Relaxed structures: W2Mo5

Films of W2Mo5 with (001) faces were cut to different thicknesses. Each has the bulk's composition, and bare surfaces. Indices refer to the conventional cell of the ordered crystal (C2/m). On the cubic axes of the simpler crystal in which Mo and W aren't told apart, (001) is of the type {411}. The in-plane lattice was held at the bulk's, and all atoms relaxed.

W2Mo5 (C2/m), relaxed in PBEsol (Quantum ESPRESSO):
{"group": "C2/m", "cell": {"a": 9.41, "b": 4.429, "c": 5.197, "beta": 95.7}, "sites": [["Mo", "2a", 0, 0, 0], ["Mo", "4i", 0.1429, 0, 0.5719], ["Mo", "4i", 0.2145, 0.5, 0.8564], ["W", "4i", 0.0714, 0.5, 0.2851]]}

The (001) surface of W2Mo5 (C2/m), 5.2 Å film, relaxed in PBEsol (Quantum ESPRESSO):
7
Lattice="4.4292 0 0 -2.2146 4.7051 0 0 0 17.4276" pbc="T T F"
Mo 0 1.068 6.657
W 0 3.513 7.356
Mo 2.215 1.544 7.93
Mo 2.215 4.189 8.714
Mo 0 2.13 9.498
W 2.215 0.16 10.071
Mo 2.215 2.605 10.77

The (001) surface of W2Mo5 (C2/m), 10.3 Å film, relaxed in PBEsol (Quantum ESPRESSO):
14
Lattice="4.4292 0 0 -2.2146 4.7051 0 0 0 22.5993" pbc="T T F"
Mo 0 1.089 6.695
W 0 3.584 7.336
Mo 2.215 1.561 7.947
Mo 2.215 4.182 8.673
Mo 0 2.121 9.478
W 2.215 0.026 10.18
Mo 2.215 2.634 10.935
Mo 0 0.523 11.664
W 0 3.132 12.419
Mo 2.215 1.037 13.121
Mo 2.215 3.681 13.926
Mo 0 1.596 14.652
W 0 4.279 15.263
Mo 2.215 2.069 15.904

The (001) surface of W2Mo5 (C2/m), 15.5 Å film, relaxed in PBEsol (Quantum ESPRESSO):
21
Lattice="4.4292 0 0 -2.2146 4.7051 0 0 0 27.7709" pbc="T T F"
Mo 0 1.097 6.694
W 0 3.575 7.345
Mo 2.215 1.564 7.934
Mo 2.215 4.186 8.667
Mo 0 2.127 9.477
W 2.215 0.031 10.192
Mo 2.215 2.633 10.929
Mo 0 0.534 11.665
W 0 3.148 12.419
Mo 2.215 1.062 13.145
Mo 2.215 3.673 13.885
Mo 0 1.58 14.626
W 0 4.199 15.352
Mo 2.215 2.107 16.106
Mo 0 0.008 16.842
W 0 2.61 17.579
Mo 2.215 0.515 18.294
Mo 2.215 3.16 19.104
Mo 0 1.077 19.837
W 0 3.772 20.426
Mo 2.215 1.545 21.076
